Computed properties of CaIrIn2 (Cmcm)

The starting structure is a calculated one from the Alexandria database (agm002141489).

Structure relaxed by r2SCAN in the program VASP. Also run on that structure: the hybrid HSE06 (VASP). Relaxed separately: PBEsol (Quantum ESPRESSO) and the machine-learned potential PET-MAD-S 1.6.

Computing times, on virtual CPUs of a shared AMD EPYC server
Method | k-points | One run
r2SCAN (VASP) | 10×10×5 | not given
PBEsol (Quantum ESPRESSO) | 10×10×5 | 3.1 min on 16 CPUs
HSE06 (VASP) | 10×10×6 | not given
PET-MAD-S 1.6 | n/a | under 1 s on 1 CPU
One run is the wall time to compute the 8-atom cell from scratch, at fixed geometry with those k-points, plus any analysis of its bands, orbitals and charges, which differs between methods. HSE06 (VASP) takes its exact exchange from every second k-point along each axis.

HSE06 tends to make a metal's bands too wide and its moments too large, so a GGA is often nearer to measurement. The density of states is a broadened average over interpolated bands, and can be 20% or more from the value at the Fermi level itself.

The crystal is orthorhombic (Cmcm). Its primitive cell in POSCAR format:
CaIrIn2
1.0
2.127 -5.2604 0
2.127 5.2604 0
0 0 8.0332
Ca In Ir
2 4 2
Direct
0.9351 0.0649 0.25
0.0649 0.9351 0.75
0.6478 0.3522 0.0507
0.3522 0.6478 0.9493
0.3522 0.6478 0.5507
0.6478 0.3522 0.4493
0.2187 0.7813 0.25
0.7813 0.2187 0.75

Formation energy (eV/atom): r2SCAN gives −0.562, PBEsol gives −0.456, PET-MAD-S 1.6 gives −0.558
Volume per atom (Å³): r2SCAN gives 22.47, PBEsol gives 21.76, PET-MAD-S 1.6 gives 22.37
Bulk modulus (GPa): PET-MAD-S 1.6 gives 71
Density of states at E_F (states/eV per atom): r2SCAN gives 0.45, HSE06 gives 0.37, PBEsol gives 0.45

It has no band gap in r2SCAN, and the states at the Fermi level are mainly Ir d and In p. It has none in HSE06 either.

At 0 K, PET-MAD-S 1.6 finds no imaginary vibration in a supercell of 64 atoms.